Relaxed structures: Mg3CdZn4S8

The amount of Al in Mg3CdZn4S8 was varied, by putting it in place of one Zn atom (site 3 of 4) in cells of 32 and 16 atoms. In each cell the atoms and the lattice relaxed.

Al substituting for Zn (site 3 of 4) in Mg3CdZn4S8 (Pm), 12.5% Al, relaxed in PBE (VASP):
32
Lattice="-6.8559 3.9895 -0.0373 6.8559 3.9895 0.0373 -0.0634 -3.9895 -12.9663" pbc="T T T"
Cd -2.351 0 -12.856
Cd 4.495 0 -12.828
S 1.07 -1.982 -10.506
S 1.07 1.982 -10.506
S -2.245 0 -10.31
S 4.612 0 -10.275
Mg -4.632 0 -9.7
Zn -1.143 -1.994 -9.597
Mg 2.236 0 -9.625
Zn -1.143 1.994 -9.597
S 2.238 0 -7.16
S -1.158 1.992 -7.189
S 5.698 1.998 -7.152
S 2.236 3.989 -7.191
Zn -2.335 0 -6.557
Zn -5.727 1.99 -6.518
Zn 1.129 2 -6.481
Zn -2.326 3.989 -6.511
S 1.198 2.03 -4.058
S -2.374 3.989 -4.131
S 4.41 3.989 -4.068
S 1.198 5.949 -4.058
Mg -1.192 2.016 -3.327
Zn -4.581 3.989 -3.29
Al 2.211 3.989 -3.335
Mg -1.192 5.963 -3.327
S 2.208 3.989 -1.023
S -1.103 1.994 -0.906
S -4.621 3.989 -0.927
S -1.103 5.985 -0.906
Mg 1.136 1.986 -0.016
Mg 1.136 5.993 -0.016

Al substituting for Zn (site 3 of 4) in Mg3CdZn4S8 (Pm), 25% Al, relaxed in PBE (VASP):
16
Lattice="0 -4.0825 0 -6.7769 0 -0.0592 -0.1046 0 -12.8916" pbc="T T T"
Cd -2.371 0 -12.772
S -5.687 -2.041 -10.513
S -2.183 0 -10.222
Mg -4.575 0 -9.655
Zn -1.126 -2.041 -9.539
S -4.619 0 -7.179
S -1.196 -2.041 -7.117
Zn -5.684 -2.041 -6.515
Zn -2.334 0 -6.506
S -5.58 -2.041 -4.074
S -2.417 0 -4.066
Al -4.65 0 -3.386
Mg -1.212 -2.041 -3.297
S -4.603 0 -1.061
S -1.123 -2.041 -0.882
Mg -5.637 -2.041 -0.103
